Relaxed structures: TaMoIr2Co4

In TaMoIr2Co4, every Ta atom was replaced by Ti, Nb or W. Each began in the structure of TaMoIr2Co4, and the atoms and the lattice relaxed within its symmetry.

TaMoIr2Co4 (Amm2), spin-polarized, relaxed in PBEsol (our DFT code):
{"group": "Amm2", "cell": {"a": 4.166, "b": 5.286, "c": 9.093}, "sites": [["Co", "2a", 0, 0, 0.8384], ["Co", "2b", 0.5, 0, 0.1629], ["Co", "4d", 0, 0.2357, 0.084], ["Ir", "4e", 0.5, 0.2443, 0.9197], ["Mo", "2a", 0, 0, 0.3248], ["Ta", "2b", 0.5, 0, 0.6665]]}

TaMoIr2Co4 (Amm2), spin-polarized, relaxed in mBEEF (VASP):
{"group": "Amm2", "cell": {"a": 4.21, "b": 5.267, "c": 9.069}, "sites": [["Co", "2a", 0, 0, 0.8373], ["Co", "2b", 0.5, 0, 0.1634], ["Co", "4d", 0, 0.2361, 0.0841], ["Ir", "4e", 0.5, 0.245, 0.9184], ["Mo", "2a", 0, 0, 0.3284], ["Ta", "2b", 0.5, 0, 0.666]]}

TiMoIr2Co4 (Amm2), relaxed in PBEsol (our DFT code):
{"group": "Amm2", "cell": {"a": 4.163, "b": 5.255, "c": 8.944}, "sites": [["Co", "2a", 0, 0, 0.8368], ["Co", "2b", 0.5, 0, 0.1622], ["Co", "4d", 0, 0.2369, 0.0846], ["Ir", "4e", 0.5, 0.244, 0.9197], ["Mo", "2a", 0, 0, 0.3263], ["Ti", "2b", 0.5, 0, 0.6661]]}

TiMoIr2Co4 (Amm2), relaxed in HSE06 (our DFT code):
{"group": "Amm2", "cell": {"a": 4.153, "b": 5.273, "c": 8.937}, "sites": [["Co", "2a", 0, 0, 0.8399], ["Co", "2b", 0.5, 0, 0.1623], ["Co", "4d", 0, 0.2308, 0.0842], ["Ir", "4e", 0.5, 0.2459, 0.9187], ["Mo", "2a", 0, 0, 0.3253], ["Ti", "2b", 0.5, 0, 0.6666]]}

NbMoIr2Co4 (Amm2), spin-polarized, relaxed in PBEsol (our DFT code):
{"group": "Amm2", "cell": {"a": 4.163, "b": 5.288, "c": 9.092}, "sites": [["Co", "2a", 0, 0, 0.8384], ["Co", "2b", 0.5, 0, 0.1626], ["Co", "4d", 0, 0.2355, 0.084], ["Ir", "4e", 0.5, 0.244, 0.9198], ["Mo", "2a", 0, 0, 0.3251], ["Nb", "2b", 0.5, 0, 0.6664]]}

NbMoIr2Co4 (Amm2), spin-polarized, relaxed in HSE06 (our DFT code) (doubtful):
{"group": "Amm2", "cell": {"a": 4.322, "b": 5.615, "c": 9.01}, "sites": [["Co", "2a", 0, 0, 0.8446], ["Co", "2b", 0.5, 0, 0.146], ["Co", "4d", 0, 0.2407, 0.1047], ["Ir", "4e", 0.5, 0.2484, 0.9013], ["Mo", "2a", 0, 0, 0.3539], ["Nb", "2b", 0.5, 0, 0.6434]]}

WMoIr2Co4 (Amm2), spin-polarized, relaxed in r2SCAN (our DFT code):
{"group": "Amm2", "cell": {"a": 4.218, "b": 5.288, "c": 9.086}, "sites": [["Co", "2a", 0, 0, 0.8331], ["Co", "2b", 0.5, 0, 0.1642], ["Co", "4d", 0, 0.2441, 0.0868], ["Ir", "4e", 0.5, 0.2458, 0.918], ["Mo", "2a", 0, 0, 0.327], ["W", "2b", 0.5, 0, 0.6659]]}

WMoIr2Co4 (Amm2), spin-polarized, relaxed in mBEEF (VASP):
{"group": "Amm2", "cell": {"a": 4.191, "b": 5.231, "c": 9.017}, "sites": [["Co", "2a", 0, 0, 0.8327], ["Co", "2b", 0.5, 0, 0.1641], ["Co", "4d", 0, 0.2436, 0.0858], ["Ir", "4e", 0.5, 0.2456, 0.9186], ["Mo", "2a", 0, 0, 0.3279], ["W", "2b", 0.5, 0, 0.6666]]}

WMoIr2Co4 (Amm2), spin-polarized, relaxed in HSE06 (our DFT code) (doubtful):
{"group": "Amm2", "cell": {"a": 4.281, "b": 5.395, "c": 9.093}, "sites": [["Co", "2a", 0, 0, 0.8272], ["Co", "2b", 0.5, 0, 0.1635], ["Co", "4d", 0, 0.2368, 0.0899], ["Ir", "4e", 0.5, 0.2473, 0.9155], ["Mo", "2a", 0, 0, 0.3349], ["W", "2b", 0.5, 0, 0.6636]]}
